Relaxed structures: Ga2SeS

Sheets with different numbers of (001) layers were taken from layered Ga2SeS, stacked as in the bulk. Indices refer to the conventional cell of the ordered crystal (P2/m). On the hexagonal axes of the simpler crystal in which S and Se aren't told apart, (001) is of the type {0001}. Each sheet stands free in vacuum, and its atoms and in-plane lattice relaxed.

Ga2SeS (P2/m), relaxed in r2SCAN+D3(BJ) (our DFT code):
{"group": "P2/m", "cell": {"a": 6.357, "b": 3.68, "c": 8.167, "beta": 104.39}, "sites": [["Ga", "2m", 0.0517, 0, 0.1535], ["Ga", "2n", 0.455, 0.5, 0.8467], ["S", "2n", 0.2566, 0.5, 0.2824], ["Se", "2m", 0.2376, 0, 0.6959]]}

Ga2SeS (P2/m), relaxed in rVV10 (our DFT code):
{"group": "P2/m", "cell": {"a": 6.5, "b": 3.764, "c": 8.158, "beta": 104.58}, "sites": [["Ga", "2m", 0.0519, 0, 0.1566], ["Ga", "2n", 0.4545, 0.5, 0.8436], ["S", "2n", 0.2573, 0.5, 0.2872], ["Se", "2m", 0.2366, 0, 0.6891]]}

Ga2SeS (P2/m), relaxed in r2SCAN+D4 (our DFT code):
{"group": "P2/m", "cell": {"a": 6.36, "b": 3.681, "c": 8.189, "beta": 104.34}, "sites": [["Ga", "2m", 0.0515, 0, 0.1531], ["Ga", "2n", 0.4551, 0.5, 0.8471], ["S", "2n", 0.2563, 0.5, 0.2815], ["Se", "2m", 0.2379, 0, 0.6968]]}

Ga2SeS (P2/m), relaxed in LDA (CP2K):
{"group": "P2/m", "cell": {"a": 6.301, "b": 3.648, "c": 8.004, "beta": 104.51}, "sites": [["Ga", "2m", 0.0522, 0, 0.1553], ["Ga", "2n", 0.4546, 0.5, 0.8449], ["S", "2n", 0.2582, 0.5, 0.2885], ["Se", "2m", 0.2358, 0, 0.6893]]}

A sheet of Ga2SeS (P2/m), 1 layer, relaxed in r2SCAN+D3(BJ) (our DFT code):
8
Lattice="6.357 0 0 0 3.6783 0 0 0 17.9104" pbc="T T F"
Se 2.124 0 6.544
S 5.299 1.839 6.719
Ga 6.339 0 7.741
Ga 3.202 1.839 7.741
Ga 0.018 0 10.169
Ga 3.155 1.839 10.169
S 1.058 1.839 11.191
Se 4.233 0 11.367

A sheet of Ga2SeS (P2/m), 1 layer, relaxed in rVV10 (our DFT code):
8
Lattice="6.488 0 0 0 3.7548 0 0 0 17.9104" pbc="T T F"
Se 2.169 0 6.495
S 5.408 1.877 6.685
Ga 6.471 0 7.72
Ga 3.268 1.877 7.72
Ga 0.017 0 10.19
Ga 3.22 1.877 10.191
S 1.08 1.877 11.225
Se 4.319 0 11.416

A sheet of Ga2SeS (P2/m), 1 layer, relaxed in r2SCAN+D4 (our DFT code):
8
Lattice="6.3568 0 0 0 3.6783 0 0 0 17.9104" pbc="T T F"
Se 2.124 0 6.544
S 5.299 1.839 6.72
Ga 6.339 0 7.741
Ga 3.202 1.839 7.741
Ga 0.018 0 10.169
Ga 3.155 1.839 10.169
S 1.058 1.839 11.19
Se 4.233 0 11.367

A sheet of Ga2SeS (P2/m), 1 layer, relaxed in LDA (CP2K):
8
Lattice="6.2888 0 0 0 3.6398 0 0 0 17.9104" pbc="T T F"
Se 2.102 0 6.544
S 5.243 1.82 6.72
Ga 6.271 0 7.753
Ga 3.169 1.82 7.753
Ga 0.018 0 10.157
Ga 3.12 1.82 10.157
S 1.046 1.82 11.19
Se 4.187 0 11.367

A sheet of Ga2SeS (P2/m), 2 layers, relaxed in r2SCAN+D3(BJ) (our DFT code):
16
Lattice="6.3578 0 0 0 3.6794 0 0 0 25.8081" pbc="T T F"
Se 2.132 0 6.533
S 5.309 1.84 6.719
Ga 6.351 0 7.738
Ga 3.208 1.84 7.731
Ga 0.029 0 10.166
Ga 3.16 1.84 10.158
S 1.069 1.84 11.188
Se 4.239 0 11.35
Se 0.11 0 14.458
S 3.28 1.84 14.62
Ga 4.32 0 15.642
Ga 1.188 1.84 15.65
Ga 4.355 0 18.07
Ga 1.141 1.84 18.077
S 5.397 1.84 19.089
Se 2.217 0 19.275

A sheet of Ga2SeS (P2/m), 2 layers, relaxed in rVV10 (our DFT code):
16
Lattice="6.4933 0 0 0 3.7592 0 0 0 25.8081" pbc="T T F"
Se 2.176 0 6.488
S 5.42 1.88 6.689
Ga 6.486 0 7.719
Ga 3.275 1.88 7.713
Ga 0.025 0 10.19
Ga 3.225 1.88 10.183
S 1.089 1.88 11.226
Se 4.325 0 11.404
Se 0.117 0 14.404
S 3.352 1.88 14.582
Ga 4.416 0 15.618
Ga 1.216 1.88 15.625
Ga 4.449 0 18.089
Ga 1.167 1.88 18.095
S 5.515 1.88 19.12
Se 2.265 0 19.32

A sheet of Ga2SeS (P2/m), 2 layers, relaxed in r2SCAN+D4 (our DFT code):
16
Lattice="6.3589 0 0 0 3.68 0 0 0 25.8081" pbc="T T F"
Se 2.134 0 6.519
S 5.312 1.84 6.705
Ga 6.354 0 7.724
Ga 3.21 1.84 7.717
Ga 3.163 1.84 10.144
Ga 0.031 0 10.152
S 1.07 1.84 11.173
Se 4.241 0 11.337
Se 0.109 0 14.471
S 3.279 1.84 14.635
Ga 4.319 0 15.656
Ga 1.187 1.84 15.664
Ga 4.354 0 18.085
Ga 1.139 1.84 18.091
S 5.397 1.84 19.103
Se 2.215 0 19.289

A sheet of Ga2SeS (P2/m), 2 layers, relaxed in LDA (CP2K):
16
Lattice="6.2934 0 0 0 3.6434 0 0 0 25.8081" pbc="T T F"
Se 2.108 0 6.617
S 5.253 1.822 6.803
Ga 6.285 0 7.832
Ga 3.173 1.822 7.827
Ga 0.026 0 10.236
Ga 3.124 1.822 10.23
S 1.054 1.822 11.273
Se 4.192 0 11.435
Se 0.112 0 14.373
S 3.251 1.822 14.535
Ga 4.278 0 15.572
Ga 1.181 1.822 15.578
Ga 4.314 0 17.976
Ga 1.132 1.822 17.981
S 5.345 1.822 19.005
Se 2.196 0 19.192
